Computed properties of Zn3STe2 (P63mc)

The starting structure is that of ZnTe (P6_3mc), with 1/3 of the Te replaced by S in one ordered arrangement.

Method
We optimised the atoms and lattice with plane-wave r2SCAN in our DFT code, keeping the symmetry. We then ran G0W0@PBEsol (VASP) on the result.

Computing times, on virtual CPUs of a shared AMD EPYC server
Method | k-points | One run
r2SCAN (our DFT code) | 8×8×1 | 62 s on 1 CPU
r2SCAN+SOC (our DFT code) | 8×8×1 | 63 s on 2 CPUs
mTASK (VASP) | 8×8×1 | not given
PBE0-1/3 (VASP) | 4×4×1 | not given
HSE06 (our DFT code) | 4×4×1 | 68 s on 1 CPU
HSE06 (VASP) | 4×4×1 | not given
G0W0@PBEsol (VASP) | 3×3×1 | not given
One run is the wall time to compute the 12-atom cell from scratch, at fixed geometry with those k-points, plus any analysis of its bands, orbitals and charges, which differs between methods. Semilocal runs correct the energies, forces and stresses of HSE06 (our DFT code) and HSE06 (VASP) for a coarse k-mesh, and a single run's time leaves them out.

The G0W0@PBEsol gap is rough, as its basis and k-mesh aren't fully converged. Spin-orbit coupling is left out of the properties listed below, though the crystal holds Te. The formation energy's elemental references include the S8 molecule. For the thermal conductivity, force constants were fitted to randomly displaced supercells, with k-meshes of their own, for the phonons' Boltzmann equation with three-phonon, four-phonon and isotope scattering. The crystal is perfect, ordered and at its 0 K volume, and conduction and scattering by electrons are left out. With r2SCAN or PBEsol, half of about 90 measured crystals came within a fifth and nine in ten within a factor of 2, not counting the softest and most anharmonic, for which no value is given. A random alloy can conduct several times less than an ordered one, and tens of times less if its masses differ widely. A learned potential lacks long-range dipole forces, and is typically 10 to 25% from DFT.

Structure
data_Zn3STe2
_symmetry_space_group_name_H-M 'P63mc'
_symmetry_Int_Tables_number 186
_cell_length_a 4.156
_cell_length_b 4.156
_cell_length_c 20.46
_cell_angle_alpha 90
_cell_angle_beta 90
_cell_angle_gamma 120
loop_
_atom_site_label
_atom_site_fract_x
_atom_site_fract_y
_atom_site_fract_z
S1 0.3333 0.6667 0.1255
Zn1 0.3333 0.6667 0.0114
Zn2 0.6667 0.3333 0.1562
Zn3 0.3333 0.6667 0.3338
Te1 0.6667 0.3333 0.2857
Te2 0.3333 0.6667 0.4624

Stability
At 0 K, r2SCAN finds no imaginary vibration at the zone centre.

Properties
Method | Band gap (eV) | Formation energy (eV/atom) | Volume per atom (Å³) | Mean lattice thermal conductivity at 300 K (W/(m K))
r2SCAN | 0.84 | −0.634 | 25.51 | 6.80
G0W0@PBEsol | 1.19 | n/a | n/a | n/a

In r2SCAN the gap is direct; the valence edge is mainly Te p; the conduction edge is mainly Zn s. PBE0-1/3 typically makes a semiconductor's gap 1.1 eV too wide. The hybrid PBE0-1/3 in the program VASP disagrees on the band gap, giving 2.55 eV. mTASK in the program VASP disagrees on the band gap, giving 1.79 eV.